Relaxed structures: VCoSi

The outermost plane of Si on both faces of a (110) film of VCoSi was replaced by Ti, Ga or Pt. The film has 18 atoms in its cell. They relaxed, at the in-plane lattice that an earlier step gave it.

A (110) film of VCoSi, about 12 Å thick (on the ordered crystal's own axes), relaxed in PBE (VASP):
18
Lattice="5.4169 0 0 0 3.8303 0 0 0 22.5759" pbc="T T F"
Si 1.427 0 6.539
V 4.101 0 6.551
Co 2.726 1.915 6.583
Co 5.377 0 8.401
V 1.338 1.915 8.39
Si 4.046 1.915 8.426
Si 1.335 0 10.324
V 4.041 0 10.338
Co 2.694 1.915 10.335
Co 5.402 0 12.241
V 1.332 1.915 12.238
Si 4.043 1.915 12.252
Si 1.337 0 14.15
V 4.047 0 14.186
Co 2.669 1.915 14.174
Co 0.018 0 15.993
V 1.393 1.915 16.025
Si 4.135 1.915 16.037

A (110) film of VCoSi, about 12 Å thick (on the ordered crystal's own axes), relaxed in LDA (CP2K):
18
Lattice="5.4169 0 0 0 3.8303 0 0 0 22.5759" pbc="T T F"
Si 1.459 0 6.708
V 4.051 0 6.706
Co 2.721 1.915 6.76
Co 5.379 0 8.48
V 1.33 1.915 8.486
Si 4.07 1.915 8.524
Si 1.352 0 10.354
V 4.034 0 10.367
Co 2.689 1.915 10.372
Co 5.398 0 12.203
V 1.325 1.915 12.208
Si 4.061 1.915 12.222
Si 1.362 0 14.052
V 4.039 0 14.09
Co 2.67 1.915 14.096
Co 0.012 0 15.816
V 1.342 1.915 15.87
Si 4.168 1.915 15.868

A (110) film of VCoSi, about 12 Å thick (on the ordered crystal's own axes), with Ti for the outermost Si, spin-polarized, relaxed in PBE (VASP):
18
Lattice="5.4169 0 0 0 3.8303 0 0 0 22.4951" pbc="T T F"
Ti 1.316 0 6.086
Co 2.669 1.915 6.539
V 3.968 0 6.555
Co 0.039 0 8.31
V 1.378 1.915 8.392
Si 4.095 1.915 8.394
Si 1.382 0 10.279
V 4.081 0 10.288
Co 2.74 1.915 10.31
Co 0.032 0 12.185
V 1.373 1.915 12.207
Si 4.09 1.915 12.216
Si 1.386 0 14.101
V 4.086 0 14.104
Co 2.748 1.915 14.185
V 1.26 1.915 15.94
Co 5.378 0 15.956
Ti 4.024 1.915 16.409

A (110) film of VCoSi, about 12 Å thick (on the ordered crystal's own axes), with Ti for the outermost Si, spin-polarized, relaxed in LDA (CP2K) (doubtful):
18
Lattice="5.4169 0 0 0 3.8303 0 0 0 22.4951" pbc="T T F"
Ti 1.32 0 6.299
V 3.933 0 6.712
Co 2.664 1.915 6.714
Co 0.044 0 8.392
V 1.373 1.915 8.492
Si 4.117 1.915 8.485
Si 1.403 0 10.311
V 4.073 0 10.318
Co 2.741 1.915 10.347
Co 0.032 0 12.148
V 1.365 1.915 12.177
Si 4.111 1.915 12.185
Si 1.409 0 14.01
V 4.081 0 14.003
Co 2.753 1.915 14.103
Co 5.372 0 15.781
V 1.225 1.915 15.783
Ti 4.028 1.915 16.196

A (110) film of VCoSi, about 12 Å thick (on the ordered crystal's own axes), with Ga for the outermost Si, spin-polarized, relaxed in PBE (VASP):
18
Lattice="5.4169 0 0 0 3.8303 0 0 0 22.4951" pbc="T T F"
Ga 1.333 0 6.302
Co 2.771 1.915 6.505
V 4.059 0 6.551
V 1.369 1.915 8.326
Co 5.386 0 8.386
Si 4.067 1.915 8.402
Si 1.347 0 10.279
V 4.052 0 10.303
Co 2.701 1.915 10.292
Co 5.409 0 12.203
V 1.344 1.915 12.192
Si 4.055 1.915 12.216
Si 1.358 0 14.093
Co 2.678 1.915 14.109
V 4.077 0 14.169
V 1.351 1.915 15.944
Co 0.063 0 15.99
Ga 4.041 1.915 16.193

A (110) film of VCoSi, about 12 Å thick (on the ordered crystal's own axes), with Ga for the outermost Si, spin-polarized, relaxed in LDA (CP2K) (doubtful):
18
Lattice="5.4169 0 0 0 3.8303 0 0 0 22.4951" pbc="T T F"
Ga 1.451 0 6.593
V 4.035 0 6.65
Co 2.821 1.915 6.721
V 1.331 1.915 8.423
Co 5.355 0 8.46
Si 4.081 1.915 8.52
Si 1.334 0 10.305
V 4.012 0 10.333
Co 2.665 1.915 10.332
Co 5.373 0 12.163
V 1.303 1.915 12.162
Si 4.042 1.915 12.19
Si 1.373 0 13.975
Co 2.646 1.915 14.035
V 4.039 0 14.072
Co 0.112 0 15.774
V 1.327 1.915 15.845
Ga 4.159 1.915 15.902
